Relaxed structures: TiVSi2

In TiVSi2, every Ti atom was replaced by Zr or Nb. Each began in the structure of TiVSi2, and the atoms and the lattice relaxed within its symmetry.

ZrVSi2 (Immm), held on the lattice of TiVSi2, relaxed in PBEsol (VASP):
{"group": "Immm", "cell": {"a": 3.416, "b": 4.225, "c": 7.434}, "sites": [["Si", "4j", 0, 0.5, 0.2411], ["V", "2c", 0, 0, 0.5], ["Zr", "2a", 0, 0, 0]]}
